Crystal record: TeSeO6 (P4/mmm)

TeSeO6 was derived from WMoO6 (P4/mmm; itself made from WO3 by substitution) by replacing W by Te, then replacing Mo by Se.

How was it computed?
Structure relaxed by PBE in the program VASP. Relaxed separately: the machine-learned potential SevenNet-0.

Computing times, on virtual CPUs of a shared server
Method | k-points | One run
PBE (VASP) | 10×10×5 | 81 s on 2 CPUs
SevenNet-0 | n/a | under 1 s on 1 CPU
One run is the wall time to compute the 8-atom cell from scratch, at fixed geometry with those k-points, plus any analysis of its bands, orbitals and charges, which differs between methods.

A machine-learned potential finds that this structure, once disturbed, distorts and gains at least 200 meV per atom. The density of states is a broadened average over interpolated bands, and can be 20% or more from the value at the Fermi level itself.

What does the calculation predict?
Property | PBE | SevenNet-0
Formation energy (eV/atom) | −0.234 | n/a
Volume per atom (Å³) | 13.56 | 13.07
Bulk modulus (GPa) | n/a | 132
Density of states at E_F (states/eV per atom) | 0.53 | n/a

It has no band gap in PBE, and the states at the Fermi level are mainly O p. Local-orbital PBE in the program CP2K disagrees on the formation energy, giving 0.194 eV/atom.

What is known of its stability?
At 0 K, SevenNet-0 finds it unstable, with imaginary vibration at the zone centre (down to 219i cm⁻¹).

Where are the atoms?
data_TeSeO6
_symmetry_space_group_name_H-M 'P4/mmm'
_symmetry_Int_Tables_number 123
_cell_length_a 3.791
_cell_length_b 3.791
_cell_length_c 7.547
_cell_angle_alpha 90
_cell_angle_beta 90
_cell_angle_gamma 90
loop_
_atom_site_label
_atom_site_fract_x
_atom_site_fract_y
_atom_site_fract_z
O1 0 0 0.2459
O2 0 0.5 0
O3 0 0.5 0.5
Se1 0 0 0
Te1 0 0 0.5